Computed properties of BaCaMg8Y2 (P3m1)

BaCaMg8Y2 was derived from CaMg4Yb (P-6m2; itself made from CaMg2 by substitution) by replacing Yb by Y, then replacing 50% of the Ca by Ba in an ordered pattern.

Method
Structure relaxed by PBEsol in the program VASP. Also run on that structure: r2SCAN (VASP). Relaxed separately: the machine-learned potential PET-MAD-S 1.6.

Computing times, on virtual CPUs of a shared server
Method | k-points | One run
PBEsol (VASP) | 6×6×3 | 3.2 min on 1 CPU
r2SCAN (VASP) | 6×6×3 | 12 min on 1 CPU
PET-MAD-S 1.6 | n/a | under 1 s on 1 CPU
One run is the wall time to compute the 12-atom cell from scratch, at fixed geometry with those k-points, plus any analysis of its bands, orbitals and charges, which differs between methods.

The density of states is a broadened average over interpolated bands, and can be 20% or more from the value at the Fermi level itself.

Properties
Method | Formation energy (eV/atom) | Volume per atom (Å³) | Bulk modulus (GPa) | Density of states within 0.4 eV of E_F (states/eV per atom)
PBEsol | −0.062 | 27.41 | n/a | 0.89
PET-MAD-S 1.6 | −0.104 | 28.62 | 30 | n/a
r2SCAN | n/a | n/a | n/a | 0.78

It has no band gap in PBEsol.

Stability
At 0 K, PET-MAD-S 1.6 finds no imaginary vibration in a supercell of 48 atoms.

Structure
Trigonal, P3m1 (No. 156), with a = 6.169 Å, c = 9.979 Å
Mg 3d (0.3237, 0.1619, 0.494), 3d (0.0011, 0.5005, 0.005), 1c (2/3, 1/3, 0.750), 1c (2/3, 1/3, 0.251)
Ba 1b (1/3, 2/3, 0.693)
Ca 1b (1/3, 2/3, 0.304)
Y 1a (0, 0, 0.179), 1a (0, 0, 0.823)